MgLa2CoC (P4/mmm)

The starting structure is a calculated one from the Alexandria database (agm001615732).

How was it computed?
We optimised the atoms and lattice with plane-wave r2SCAN in our DFT code, keeping the symmetry. For comparison we relaxed it with the hybrid HSE06 (our DFT code) and PBEsol (our DFT code).

Computing times, on virtual CPUs of a shared AMD EPYC server
Method | k-points | One run
r2SCAN (our DFT code) | 7×7×10 | 39 s on 1 CPU
r2SCAN (VASP) | 7×7×10 | not given
PBEsol (our DFT code) | 7×7×10 | 27 s on 1 CPU
r2SCAN (our DFT code, second run) | 7×7×10 | 72 s on 1 CPU
HSE06 (our DFT code) | 6×6×8 | 53 s on 4 CPUs
PBEsol+DMFT (w2dynamics) | 12×8×8 | not given
One run is the wall time to compute the 5-atom cell from scratch, at fixed geometry with those k-points, plus any analysis of its bands, orbitals and charges, which differs between methods. DMFT's k-points and times are for primitive cells, which can have fewer atoms, and one run covers its bands and all the iterations of its loop.

The properties listed below are for a state with no moment on Co. The formation energy's elemental references include diamond-cubic C. HSE06 tends to make a metal's bands too wide and its moments too large, so a GGA is often nearer to measurement. The density of states is a broadened average over interpolated bands, and can be 20% or more from the value at the Fermi level itself. The k-mesh alone can make changes of about 3% in the density of states, so its trend here is hardly resolved.

Where are the atoms?
data_MgLa2CoC
_symmetry_space_group_name_H-M 'P4/mmm'
_symmetry_Int_Tables_number 123
_cell_length_a 5.481
_cell_length_b 5.481
_cell_length_c 3.651
_cell_angle_alpha 90
_cell_angle_beta 90
_cell_angle_gamma 90
loop_
_atom_site_label
_atom_site_fract_x
_atom_site_fract_y
_atom_site_fract_z
C1 0.5 0.5 0.5
Mg1 0 0 0
Co1 0.5 0.5 0
La1 0 0.5 0.5

What does the calculation predict?
Property | Method and value
Formation energy (eV/atom) | r2SCAN gives −0.120, HSE06 gives 0.004, PBEsol gives −0.114
Volume per atom (Å³) | r2SCAN gives 21.94, HSE06 gives 21.70, PBEsol gives 21.10
Bulk modulus (GPa) | HSE06 gives 79, PBEsol gives 81
Density of states at E_F (states/eV per atom) | r2SCAN gives 0.67, HSE06 gives 0.51, PBEsol gives 0.71

It has no band gap in r2SCAN, and the states at the Fermi level are mainly La d and Co d. It has none in HSE06 either. Dynamical mean-field theory (PBEsol+DMFT in w2dynamics; U = 7.3 eV and J = 0.88 eV on Co d; no 4f states) describes the paramagnet at 600 K. Such results depend on U and J. The paramagnet is a Fermi liquid. It has a mass enhancement of 1.2 and no large unscreened d moment.

What is known of its stability?
At 0 K, PBEsol finds no imaginary vibration at the zone centre, though the machine-learned potential MACE-MPA-0 finds it unstable, with imaginary vibration at the zone centre (down to 56i cm⁻¹).